Y2ScGaN4 (R3m)

Y2ScGaN4 was built from Y2ScInN4 (R3m; itself made from Y3ScN4 by substitution) by replacing In by Ga.

The geometry is from PBEsol (VASP, 520 eV cutoff) under symmetry constraints. Single-point runs followed with SCAN (VASP) and RPBE (Quantum ESPRESSO). Values from the machine-learned potential MACE-MPA-0 follow a separate relaxation.

Computing times, on virtual CPUs of a shared server
Method | k-points | One run
PBEsol (VASP) | 8×8×8 | not given
RPBE (Quantum ESPRESSO) | 8×8×8 | 4.5 min on 2 CPUs
SCAN (VASP) | 8×8×8 | not given
MACE-MPA-0 | n/a | 1 s on 1 CPU
One run is the wall time to compute the 8-atom cell from scratch, at fixed geometry with those k-points, plus any analysis of its bands, orbitals and charges, which differs between methods.

{"space_group": "R3m (No. 160, hexagonal axes)", "abc_angstrom": [3.289, 3.289, 31.445], "angles": [90, 90, 120], "sites": [["N", "3a", 0, 0, 0.623], ["N", "3a", 0, 0, 0.8827], ["N", "3a", 0, 0, 0.3691], ["N", "3a", 0, 0, 0.1266], ["Sc", "3a", 0, 0, 0.9944], ["Y", "3a", 0, 0, 0.7471], ["Y", "3a", 0, 0, 0.5051], ["Ga", "3a", 0, 0, 0.252]]}

Y has 6 N at 2.36 to 2.39 Å; Sc has 6 N at 2.24 to 2.30 Å; Ga has 6 N at 2.21 to 2.24 Å.

At 0 K, MACE-MPA-0 finds no imaginary vibration in a supercell of 32 atoms.

Property | Method and value
Band gap (eV) | PBEsol gives 0.49, SCAN gives 0.97, RPBE gives 0.64
Formation energy (eV/atom) | PBEsol gives −1.428, MACE-MPA-0 gives −1.289
Volume per atom (Å³) | PBEsol gives 12.27, MACE-MPA-0 gives 12.64
Bulk modulus (GPa) | MACE-MPA-0 gives 173
Harmonic-mean electron mass (m_e) | PBEsol gives 0.289, SCAN gives 0.330
Harmonic-mean hole mass (m_e) | PBEsol gives 0.58, SCAN gives 0.64

In PBEsol the gap is indirect; the valence edge is mainly N p; the conduction edge is mainly Y d and Sc d.